Relaxed structures: LiAuB2C2

Superlattices of LiAuB2C2 and InAuB2C2 were built with (0001) interfaces. Each has n planes of Li and then n of In, and n was varied. Each stands free: its atoms and lattice relaxed, so the two kinds of layer share one in-plane lattice. The two pure crystals are given unstrained, in the same structure.

LiAuB2C2 (P-3m1), unstable to distortion according to a learned potential, relaxed in rVV10:
{"group": "P-3m1", "cell": {"a": 2.73, "c": 10.064}, "sites": [["Au", "1a", 0, 0, 0], ["B", "2d", "1/3", "2/3", 0.3227], ["C", "2d", "1/3", "2/3", 0.6715], ["Li", "1b", 0, 0, 0.5]]}

LiInAu2B4C4 (P-3m1), 2 + 2 superlattice, unstable to distortion according to a learned potential, relaxed in rVV10:
{"group": "P-3m1", "cell": {"a": 2.765, "c": 42.85}, "sites": [["Au", "1a", 0, 0, 0], ["Au", "1b", 0, 0, 0.5], ["Au", "2c", 0, 0, 0.2692], ["B", "2d", "1/3", "2/3", 0.0713], ["B", "2d", "1/3", "2/3", 0.3435], ["B", "2d", "1/3", "2/3", 0.5739], ["B", "2d", "1/3", "2/3", 0.8022], ["C", "2d", "1/3", "2/3", 0.1971], ["C", "2d", "1/3", "2/3", 0.4248], ["C", "2d", "1/3", "2/3", 0.6552], ["C", "2d", "1/3", "2/3", 0.928], ["In", "2c", 0, 0, 0.1345], ["Li", "2c", 0, 0, 0.3848]]}

InAuB2C2 (P-3m1), unstable to distortion according to a learned potential, relaxed in rVV10:
{"group": "P-3m1", "cell": {"a": 2.794, "c": 11.482}, "sites": [["Au", "1a", 0, 0, 0], ["B", "2d", "1/3", "2/3", 0.2622], ["C", "2d", "1/3", "2/3", 0.7351], ["In", "1b", 0, 0, 0.5]]}
